Relaxed structures: MnNi4Ge6

In MnNi4Ge6, a fraction x of the Ge atoms was replaced by Si. Every composition used one cell of 11 atoms with 6 of these sites, and the atoms and the lattice relaxed.

MnNi4Si2Ge4 (I-42m), spin-polarized, relaxed in PBEsol:
{"group": "I-42m", "cell": {"a": 6.054, "c": 8.467}, "sites": [["Ge", "8i", 0.154, 0.154, 0.7164], ["Mn", "2a", 0, 0, 0], ["Ni", "8i", 0.1933, 0.1933, 0.4354], ["Si", "4c", 0, 0.5, 0]]}

MnNi4Si4Ge2 (C2), spin-polarized, relaxed in PBEsol:
{"group": "C2", "cell": {"a": 10.138, "b": 6.007, "c": 6.02, "beta": 125.35}, "sites": [["Ge", "4c", 0.2189, 0.655, 0.8666], ["Mn", "2a", 0, 0.9923, 0], ["Ni", "4c", 0.0629, 0.3067, 0.7508], ["Ni", "4c", 0.0718, 0.6913, 0.3737], ["Si", "2a", 0, 0.4972, 0], ["Si", "2b", 0, 0.9966, 0.5], ["Si", "4c", 0.2155, 0.3539, 0.5646]]}

MnNi4Si5Ge (Cm), spin-polarized, relaxed in PBEsol:
{"group": "Cm", "cell": {"a": 8.178, "b": 8.459, "c": 5.851, "beta": 133.53}, "sites": [["Ge", "2a", 0.3702, 0.5, 0.2996], ["Mn", "2a", 0.4984, 0.5, 0.991], ["Ni", "2a", 0.1183, 0.5, 0.3816], ["Ni", "2a", 0.2487, 0, 0.6272], ["Ni", "4b", 0.0655, 0.3049, 0.9944], ["Si", "2a", 0.0685, 0.5, 0.704], ["Si", "4b", 0.2469, 0.25, 0.4974], ["Si", "4b", 0.2855, 0.1467, 0.0064]]}

MnNi4Si6 (I-42m), spin-polarized, relaxed in PBEsol:
{"group": "I-42m", "cell": {"a": 5.965, "c": 8.09}, "sites": [["Mn", "2a", 0, 0, 0], ["Ni", "8i", 0.1914, 0.1914, 0.4303], ["Si", "4c", 0, 0.5, 0], ["Si", "8i", 0.1459, 0.1459, 0.7187]]}
